Relaxed structures: MgZn2Te3

In MgZn2Te3, every Zn atom was replaced by Cu, Cd or Hg. Each began in the structure of MgZn2Te3, and the atoms and the lattice relaxed within its symmetry.

MgCd2Te3 (P3m1), relaxed in PBEsol (VASP):
{"group": "P3m1", "cell": {"a": 4.583, "c": 22.426}, "sites": [["Cd", "1a", 0, 0, 0.1663], ["Cd", "1b", "1/3", "2/3", 0.5018], ["Cd", "1b", "1/3", "2/3", 0.9987], ["Cd", "1c", "2/3", "1/3", 0.3339], ["Mg", "1a", 0, 0, 0.8317], ["Mg", "1c", "2/3", "1/3", 0.667], ["Te", "1a", 0, 0, 0.2918], ["Te", "1a", 0, 0, 0.9561], ["Te", "1b", "1/3", "2/3", 0.1243], ["Te", "1b", "1/3", "2/3", 0.6275], ["Te", "1c", "2/3", "1/3", 0.4593], ["Te", "1c", "2/3", "1/3", 0.7916]]}

MgHg2Te3 (P3m1), relaxed in PBEsol (VASP):
{"group": "P3m1", "cell": {"a": 4.597, "c": 22.445}, "sites": [["Hg", "1a", 0, 0, 0.166], ["Hg", "1b", "1/3", "2/3", 0.5023], ["Hg", "1b", "1/3", "2/3", 0.9978], ["Hg", "1c", "2/3", "1/3", 0.334], ["Mg", "1a", 0, 0, 0.8313], ["Mg", "1c", "2/3", "1/3", 0.6673], ["Te", "1a", 0, 0, 0.2915], ["Te", "1a", 0, 0, 0.9559], ["Te", "1b", "1/3", "2/3", 0.1238], ["Te", "1b", "1/3", "2/3", 0.6286], ["Te", "1c", "2/3", "1/3", 0.4595], ["Te", "1c", "2/3", "1/3", 0.792]]}

MgCd2Te3 (P3m1), held on the lattice of MgZn2Te3, relaxed in PBEsol (VASP):
{"group": "P3m1", "cell": {"a": 4.36, "c": 21.632}, "sites": [["Cd", "1a", 0, 0, 0.1667], ["Cd", "1b", "1/3", "2/3", 0.5042], ["Cd", "1b", "1/3", "2/3", 0.9981], ["Cd", "1c", "2/3", "1/3", 0.3352], ["Mg", "1a", 0, 0, 0.8308], ["Mg", "1c", "2/3", "1/3", 0.668], ["Te", "1a", 0, 0, 0.2911], ["Te", "1a", 0, 0, 0.9535], ["Te", "1b", "1/3", "2/3", 0.1226], ["Te", "1b", "1/3", "2/3", 0.6289], ["Te", "1c", "2/3", "1/3", 0.4597], ["Te", "1c", "2/3", "1/3", 0.7911]]}
